Relaxed structures: AlAs

A uniaxial stress strained AlAs along [110]. Positive strain is tensile. The atoms and the rest of the lattice relaxed, so that the only stress is the imposed one.

AlAs (F-43m), -3% uniaxial strain along [110], relaxed in PBEsol (Quantum ESPRESSO):
{"group": "Imm2", "cell": {"a": 3.896, "b": 4.02, "c": 5.76}, "sites": [["Al", "2a", 0, 0, 0.0024], ["As", "2b", 0, 0.5, 0.2476]]}

AlAs (F-43m), -3% uniaxial strain along [110], relaxed in LDA (GPAW):
{"group": "Imm2", "cell": {"a": 3.866, "b": 3.989, "c": 5.717}, "sites": [["Al", "2a", 0, 0, 0.0024], ["As", "2b", 0, 0.5, 0.2476]]}

AlAs (F-43m), -1.5% uniaxial strain along [110], relaxed in PBEsol (Quantum ESPRESSO):
{"group": "Imm2", "cell": {"a": 3.956, "b": 4.018, "c": 5.721}, "sites": [["Al", "2a", 0, 0, 0.0012], ["As", "2b", 0, 0.5, 0.2488]]}

AlAs (F-43m), -1.5% uniaxial strain along [110], relaxed in LDA (GPAW):
{"group": "Imm2", "cell": {"a": 3.926, "b": 3.987, "c": 5.678}, "sites": [["Al", "2a", 0, 0, 0.0012], ["As", "2b", 0, 0.5, 0.2488]]}

AlAs (F-43m), +1.5% uniaxial strain along [110], relaxed in PBEsol (Quantum ESPRESSO):
{"group": "Imm2", "cell": {"a": 4.015, "b": 4.076, "c": 5.637}, "sites": [["Al", "2a", 0, 0, 0.9989], ["As", "2b", 0, 0.5, 0.7511]]}

AlAs (F-43m), +1.5% uniaxial strain along [110], relaxed in LDA (GPAW):
{"group": "Imm2", "cell": {"a": 3.984, "b": 4.045, "c": 5.593}, "sites": [["Al", "2a", 0, 0, 0.0012], ["As", "2b", 0, 0.5, 0.2488]]}

AlAs (F-43m), +3% uniaxial strain along [110], relaxed in PBEsol (Quantum ESPRESSO):
{"group": "Imm2", "cell": {"a": 4.014, "b": 4.136, "c": 5.593}, "sites": [["Al", "2a", 0, 0, 0.0023], ["As", "2b", 0, 0.5, 0.2477]]}

AlAs (F-43m), +3% uniaxial strain along [110], relaxed in LDA (GPAW):
{"group": "Imm2", "cell": {"a": 3.984, "b": 4.105, "c": 5.549}, "sites": [["Al", "2a", 0, 0, 0.0023], ["As", "2b", 0, 0.5, 0.2477]]}

AlAs (F-43m), +3% uniaxial strain along [110], other dimensions held, relaxed in PBEsol (Quantum ESPRESSO):
{"group": "Imm2", "cell": {"a": 4.016, "b": 4.136, "c": 5.679}, "sites": [["Al", "2a", 0, 0, 0.0021], ["As", "2b", 0, 0.5, 0.2479]]}

AlAs (F-43m), +3% uniaxial strain along [110], other dimensions held, relaxed in LDA (GPAW):
{"group": "Imm2", "cell": {"a": 3.986, "b": 4.105, "c": 5.636}, "sites": [["Al", "2a", 0, 0, 0.0021], ["As", "2b", 0, 0.5, 0.2479]]}
